Relaxed structures: K2NaIrH6

Biaxial strain was applied to K2NaIrH6 in the (110) plane. Positive strain is tensile. Indices refer to the conventional cell of the ordered crystal (Fm-3m). The atoms and the rest of the lattice relaxed, so that the only stress is the imposed one.

K2NaIrH6 (Fm-3m), relaxed in OFR2 (VASP):
{"group": "Fm-3m", "cell": {"a": 7.948}, "sites": [["H", "24e", 0, 0, 0.2877], ["Ir", "4b", 0, 0, 0.5], ["K", "8c", 0.25, 0.25, 0.25], ["Na", "4a", 0, 0, 0]]}

K2NaIrH6 (Fm-3m), -1.6% biaxial strain in the (110) plane, relaxed in r2SCAN (our DFT code):
{"group": "Immm", "cell": {"a": 5.581, "b": 5.719, "c": 7.892}, "sites": [["H", "4i", 0, 0, 0.2874], ["H", "8n", 0.2121, 0.2085, 0.5], ["Ir", "2c", 0, 0, 0.5], ["K", "4j", 0, 0.5, 0.2505], ["Na", "2a", 0, 0, 0]]}

K2NaIrH6 (Fm-3m), -1.6% biaxial strain in the (110) plane, relaxed in PBEsol (our DFT code):
{"group": "Immm", "cell": {"a": 5.561, "b": 5.701, "c": 7.864}, "sites": [["H", "4i", 0, 0, 0.2867], ["H", "8n", 0.213, 0.209, 0.5], ["Ir", "2c", 0, 0, 0.5], ["K", "4j", 0, 0.5, 0.2504], ["Na", "2a", 0, 0, 0]]}

K2NaIrH6 (Fm-3m), -1.6% biaxial strain in the (110) plane, relaxed in LDA (VASP):
{"group": "Immm", "cell": {"a": 5.472, "b": 5.615, "c": 7.739}, "sites": [["H", "4i", 0, 0, 0.2834], ["H", "8n", 0.2162, 0.2121, 0.5], ["Ir", "2c", 0, 0, 0.5], ["K", "4j", 0, 0.5, 0.2508], ["Na", "2a", 0, 0, 0]]}

K2NaIrH6 (Fm-3m), -1.6% biaxial strain in the (110) plane, relaxed in OFR2 (VASP):
{"group": "Immm", "cell": {"a": 5.53, "b": 5.666, "c": 7.821}, "sites": [["H", "4i", 0, 0, 0.2849], ["H", "8n", 0.2147, 0.2112, 0.5], ["Ir", "2c", 0, 0, 0.5], ["K", "4j", 0, 0.5, 0.2506], ["Na", "2a", 0, 0, 0]]}

K2NaIrH6 (Fm-3m), -0.8% biaxial strain in the (110) plane, relaxed in r2SCAN (our DFT code):
{"group": "Immm", "cell": {"a": 5.626, "b": 5.695, "c": 7.956}, "sites": [["H", "4i", 0, 0, 0.2889], ["H", "8n", 0.2109, 0.2091, 0.5], ["Ir", "2c", 0, 0, 0.5], ["K", "4j", 0, 0.5, 0.2502], ["Na", "2a", 0, 0, 0]]}

K2NaIrH6 (Fm-3m), -0.8% biaxial strain in the (110) plane, relaxed in PBEsol (our DFT code):
{"group": "Immm", "cell": {"a": 5.606, "b": 5.676, "c": 7.928}, "sites": [["H", "4i", 0, 0, 0.2881], ["H", "8n", 0.2117, 0.2097, 0.5], ["Ir", "2c", 0, 0, 0.5], ["K", "4j", 0, 0.5, 0.2501], ["Na", "2a", 0, 0, 0]]}

K2NaIrH6 (Fm-3m), -0.8% biaxial strain in the (110) plane, relaxed in LDA (VASP):
{"group": "Immm", "cell": {"a": 5.517, "b": 5.588, "c": 7.802}, "sites": [["H", "4i", 0, 0, 0.2849], ["H", "8n", 0.215, 0.2129, 0.5], ["Ir", "2c", 0, 0, 0.5], ["K", "4j", 0, 0.5, 0.2503], ["Na", "2a", 0, 0, 0]]}

K2NaIrH6 (Fm-3m), -0.8% biaxial strain in the (110) plane, relaxed in OFR2 (VASP):
{"group": "Immm", "cell": {"a": 5.575, "b": 5.642, "c": 7.884}, "sites": [["H", "4i", 0, 0, 0.2863], ["H", "8n", 0.2135, 0.2118, 0.5], ["Ir", "2c", 0, 0, 0.5], ["K", "4j", 0, 0.5, 0.2502], ["Na", "2a", 0, 0, 0]]}

K2NaIrH6 (Fm-3m), +0.8% biaxial strain in the (110) plane, relaxed in r2SCAN (our DFT code):
{"group": "Immm", "cell": {"a": 5.649, "b": 5.717, "c": 8.085}, "sites": [["H", "4i", 0, 0, 0.2917], ["H", "8n", 0.2103, 0.2085, 0.5], ["Ir", "2c", 0, 0, 0.5], ["K", "4j", 0, 0.5, 0.2501], ["Na", "2a", 0, 0, 0]]}

K2NaIrH6 (Fm-3m), +0.8% biaxial strain in the (110) plane, relaxed in PBEsol (our DFT code):
{"group": "Immm", "cell": {"a": 5.627, "b": 5.696, "c": 8.056}, "sites": [["H", "4i", 0, 0, 0.291], ["H", "8n", 0.2111, 0.2092, 0.5], ["Ir", "2c", 0, 0, 0.5], ["K", "4j", 0, 0.5, 0.25], ["Na", "2a", 0, 0, 0]]}

K2NaIrH6 (Fm-3m), +0.8% biaxial strain in the (110) plane, relaxed in LDA (VASP):
{"group": "Immm", "cell": {"a": 5.537, "b": 5.606, "c": 7.927}, "sites": [["H", "4i", 0, 0, 0.2878], ["H", "8n", 0.2144, 0.2124, 0.5], ["Ir", "2c", 0, 0, 0.5], ["K", "4j", 0, 0.5, 0.2502], ["Na", "2a", 0, 0, 0]]}

K2NaIrH6 (Fm-3m), +0.8% biaxial strain in the (110) plane, relaxed in OFR2 (VASP):
{"group": "Immm", "cell": {"a": 5.594, "b": 5.665, "c": 8.011}, "sites": [["H", "4i", 0, 0, 0.2891], ["H", "8n", 0.213, 0.2111, 0.5], ["Ir", "2c", 0, 0, 0.5], ["K", "4j", 0, 0.5, 0.2501], ["Na", "2a", 0, 0, 0]]}

K2NaIrH6 (Fm-3m), +1.6% biaxial strain in the (110) plane, relaxed in r2SCAN (our DFT code):
{"group": "Immm", "cell": {"a": 5.627, "b": 5.762, "c": 8.149}, "sites": [["H", "4i", 0, 0, 0.2932], ["H", "8n", 0.2109, 0.2073, 0.5], ["Ir", "2c", 0, 0, 0.5], ["K", "4j", 0, 0.5, 0.25], ["Na", "2a", 0, 0, 0]]}

K2NaIrH6 (Fm-3m), +1.6% biaxial strain in the (110) plane, relaxed in PBEsol (our DFT code):
{"group": "Immm", "cell": {"a": 5.604, "b": 5.741, "c": 8.12}, "sites": [["H", "4i", 0, 0, 0.2924], ["H", "8n", 0.2118, 0.208, 0.5], ["Ir", "2c", 0, 0, 0.5], ["K", "4j", 0, 0.5, 0.2498], ["Na", "2a", 0, 0, 0]]}

K2NaIrH6 (Fm-3m), +1.6% biaxial strain in the (110) plane, relaxed in LDA (VASP):
{"group": "Immm", "cell": {"a": 5.513, "b": 5.65, "c": 7.99}, "sites": [["H", "4i", 0, 0, 0.2892], ["H", "8n", 0.2151, 0.2111, 0.5], ["Ir", "2c", 0, 0, 0.5], ["K", "4j", 0, 0.5, 0.2502], ["Na", "2a", 0, 0, 0]]}

K2NaIrH6 (Fm-3m), +1.6% biaxial strain in the (110) plane, relaxed in OFR2 (VASP):
{"group": "Immm", "cell": {"a": 5.57, "b": 5.71, "c": 8.075}, "sites": [["H", "4i", 0, 0, 0.2906], ["H", "8n", 0.2137, 0.2099, 0.5], ["Ir", "2c", 0, 0, 0.5], ["K", "4j", 0, 0.5, 0.25], ["Na", "2a", 0, 0, 0]]}

K2NaIrH6 (Fm-3m), +1.6% biaxial strain in the (110) plane, other dimensions held, relaxed in r2SCAN (our DFT code):
{"group": "Immm", "cell": {"a": 5.671, "b": 5.762, "c": 8.149}, "sites": [["H", "4i", 0, 0, 0.2931], ["H", "8n", 0.2096, 0.2072, 0.5], ["Ir", "2c", 0, 0, 0.5], ["K", "4j", 0, 0.5, 0.2499], ["Na", "2a", 0, 0, 0]]}

K2NaIrH6 (Fm-3m), +1.6% biaxial strain in the (110) plane, other dimensions held, relaxed in PBEsol (our DFT code):
{"group": "Immm", "cell": {"a": 5.651, "b": 5.741, "c": 8.12}, "sites": [["H", "4i", 0, 0, 0.2924], ["H", "8n", 0.2104, 0.2079, 0.5], ["Ir", "2c", 0, 0, 0.5], ["K", "4j", 0, 0.5, 0.2498], ["Na", "2a", 0, 0, 0]]}

K2NaIrH6 (Fm-3m), +1.6% biaxial strain in the (110) plane, other dimensions held, relaxed in LDA (VASP):
{"group": "Immm", "cell": {"a": 5.561, "b": 5.65, "c": 7.99}, "sites": [["H", "4i", 0, 0, 0.2892], ["H", "8n", 0.2136, 0.2111, 0.5], ["Ir", "2c", 0, 0, 0.5], ["K", "4j", 0, 0.5, 0.2501], ["Na", "2a", 0, 0, 0]]}

K2NaIrH6 (Fm-3m), +1.6% biaxial strain in the (110) plane, other dimensions held, relaxed in OFR2 (VASP):
{"group": "Immm", "cell": {"a": 5.62, "b": 5.71, "c": 8.075}, "sites": [["H", "4i", 0, 0, 0.2905], ["H", "8n", 0.2122, 0.2098, 0.5], ["Ir", "2c", 0, 0, 0.5], ["K", "4j", 0, 0.5, 0.25], ["Na", "2a", 0, 0, 0]]}
